Relaxed structures: MgHg2Te3

In MgHg2Te3, one Te atom in 18 (next to 2 Hg and 2 Mg) was replaced by Se or I. All runs used one cell of 36 atoms, in which the atoms and the lattice relaxed.

MgHg2Te3 (Cm), relaxed in r2SCAN:
{"group": "Cm", "cell": {"a": 7.991, "b": 13.83, "c": 7.585, "beta": 90.0}, "sites": [["Hg", "4b", 0.1689, 0.3332, 0.5005], ["Hg", "4b", 0.3311, 0.1668, 0.0006], ["Mg", "2a", 0.1657, 0, 0.4999], ["Mg", "2a", 0.3344, 0.5, 0.9999], ["Te", "2a", 0.1612, 0, 0.1312], ["Te", "2a", 0.3387, 0.5, 0.6312], ["Te", "4b", 0.1673, 0.3357, 0.1249], ["Te", "4b", 0.3327, 0.1643, 0.625]]}

MgHg2Te3 (Cm), relaxed in PBEsol:
{"group": "Cm", "cell": {"a": 7.929, "b": 13.727, "c": 7.523, "beta": 90.0}, "sites": [["Hg", "4b", 0.1684, 0.3329, 0.9991], ["Hg", "4b", 0.3316, 0.1671, 0.4992], ["Mg", "2a", 0.1662, 0, 0.0003], ["Mg", "2a", 0.3338, 0.5, 0.5002], ["Te", "2a", 0.1632, 0, 0.371], ["Te", "2a", 0.3368, 0.5, 0.8709], ["Te", "4b", 0.1665, 0.3349, 0.3741], ["Te", "4b", 0.3335, 0.1651, 0.8742]]}

Se substituting for Te (next to 2 Hg and 2 Mg) in MgHg2Te3 (Cm), 1 in 18, relaxed in r2SCAN:
36
Lattice="-6.8875 3.98 -7.555 6.8875 3.98 -7.555 0 -7.9593 -7.5546" pbc="T T T"
Mg 0 1.342 -18.869
Te 0 -1.268 -17.886
Hg -4.576 -1.345 -15.071
Mg 0 -1.309 -15.104
Hg 4.576 -1.345 -15.071
Hg -2.292 2.617 -15.081
Hg 2.292 2.617 -15.081
Mg 0 6.645 -15.1
Te -2.245 -2.649 -14.132
Te 2.245 -2.649 -14.132
Te 0 1.27 -14.062
Hg -4.592 1.383 -11.354
Hg 4.592 1.383 -11.354
Hg -2.26 -2.612 -11.28
Hg 2.26 -2.612 -11.28
Hg -2.298 5.337 -11.329
Hg 2.298 5.337 -11.329
Mg 0 1.134 -11.25
Te -2.246 -5.304 -10.373
Te 2.246 -5.304 -10.373
Te -4.605 -1.302 -10.379
Se 0 -1.3 -10.37
Te 4.605 -1.302 -10.379
Te -2.235 2.634 -10.405
Te 2.235 2.634 -10.405
Mg 0 -1.316 -7.787
Hg -2.295 2.637 -7.565
Hg 2.295 2.637 -7.565
Te -2.221 -2.626 -6.649
Te 2.221 -2.626 -6.649
Te 0 1.238 -6.615
Te -4.623 1.332 -6.61
Te 4.623 1.332 -6.61
Te 0 -6.675 -6.546
Mg 0 1.317 -3.819
Te 0 -1.267 -2.781

Se substituting for Te (next to 2 Hg and 2 Mg) in MgHg2Te3 (Cm), 1 in 18, relaxed in PBEsol:
36
Lattice="-6.8353 3.95 -7.4949 6.8353 3.95 -7.4949 0 -7.897 -7.4933" pbc="T T T"
Mg 0 1.34 -18.716
Te 0 -1.271 -17.762
Mg 0 -1.292 -14.988
Hg -2.282 2.605 -14.959
Hg 2.282 2.605 -14.959
Mg 0 6.592 -14.976
Hg -4.54 -1.326 -14.949
Hg 4.54 -1.326 -14.949
Te -2.238 -2.63 -14.017
Te 2.238 -2.63 -14.017
Te 0 1.285 -13.964
Hg -4.555 1.363 -11.251
Hg 4.555 1.363 -11.251
Hg -2.239 -2.597 -11.194
Hg 2.239 -2.597 -11.194
Mg 0 1.129 -11.162
Hg -2.286 5.294 -11.238
Hg 2.286 5.294 -11.238
Te -2.239 -5.259 -10.281
Te 2.239 -5.259 -10.281
Te -4.553 -1.29 -10.288
Se 0 -1.315 -10.31
Te 4.553 -1.29 -10.288
Te -2.227 2.622 -10.317
Te 2.227 2.622 -10.317
Mg 0 -1.317 -7.729
Hg -2.277 2.624 -7.503
Hg 2.277 2.624 -7.503
Te -2.214 -2.609 -6.581
Te 2.214 -2.609 -6.581
Te 0 1.237 -6.581
Te -4.574 1.319 -6.552
Te 4.574 1.319 -6.552
Te 0 -6.606 -6.505
Mg 0 1.309 -3.792
Te 0 -1.272 -2.768

I substituting for Te (next to 2 Hg and 2 Mg) in MgHg2Te3 (Cm), 1 in 18, relaxed in r2SCAN:
36
Lattice="-6.9745 4.0379 -7.5706 6.9745 4.0379 -7.5706 0 -8.0781 -7.5715" pbc="T T T"
Mg 0 1.397 -18.855
Te 0 -1.254 -17.887
Hg -4.686 -1.342 -15.06
Mg 0 -1.312 -15.083
Hg 4.686 -1.342 -15.06
Mg 0 6.757 -15.128
Hg -2.298 2.693 -15.043
Hg 2.298 2.693 -15.043
Te -2.303 -2.683 -14.26
Te 2.303 -2.683 -14.26
Te 0 1.286 -14.089
Hg -2.842 -3.002 -11.517
Hg 2.842 -3.002 -11.517
Hg -4.71 1.412 -11.413
Hg 4.71 1.412 -11.413
Mg 0 1.415 -11.3
Hg -2.27 5.388 -11.307
Hg 2.27 5.388 -11.307
Te -2.28 -5.483 -10.385
Te 2.28 -5.483 -10.385
Te -4.697 -1.275 -10.372
I 0 -1.271 -10.383
Te 4.697 -1.275 -10.372
Te -2.322 2.684 -10.434
Te 2.322 2.684 -10.434
Mg 0 -1.28 -7.555
Hg -2.374 2.667 -7.579
Hg 2.374 2.667 -7.579
Te -2.272 -2.655 -6.699
Te 2.272 -2.655 -6.699
Te 0 1.343 -6.649
Te -4.705 1.371 -6.606
Te 4.705 1.371 -6.606
Te 0 -6.783 -6.532
Mg 0 1.341 -3.866
Te 0 -1.232 -2.793

I substituting for Te (next to 2 Hg and 2 Mg) in MgHg2Te3 (Cm), 1 in 18, relaxed in PBEsol:
36
Lattice="-6.918 4.0062 -7.4998 6.918 4.0062 -7.4998 0 -8.0137 -7.5002" pbc="T T T"
Mg 0 1.38 -18.67
Te 0 -1.272 -17.737
Mg 0 6.698 -14.985
Hg -4.65 -1.339 -14.926
Mg 0 -1.3 -14.945
Hg 4.65 -1.339 -14.926
Hg -2.286 2.674 -14.897
Hg 2.286 2.674 -14.897
Te -2.294 -2.665 -14.123
Te 2.294 -2.665 -14.123
Te 0 1.294 -13.968
Hg -2.764 -2.934 -11.388
Hg 2.764 -2.934 -11.388
Hg -4.667 1.392 -11.304
Hg 4.667 1.392 -11.304
Mg 0 1.403 -11.185
Hg -2.269 5.35 -11.201
Hg 2.269 5.35 -11.201
Te -2.267 -5.425 -10.284
Te 2.267 -5.425 -10.284
Te -4.648 -1.256 -10.261
I 0 -1.309 -10.324
Te 4.648 -1.256 -10.261
Te -2.322 2.67 -10.332
Te 2.322 2.67 -10.332
Mg 0 -1.283 -7.485
Hg -2.36 2.654 -7.504
Hg 2.36 2.654 -7.504
Te -2.266 -2.65 -6.629
Te 2.266 -2.65 -6.629
Te 0 1.346 -6.621
Te 0 -6.721 -6.479
Te -4.654 1.354 -6.539
Te 4.654 1.354 -6.539
Mg 0 1.329 -3.844
Te 0 -1.241 -2.785
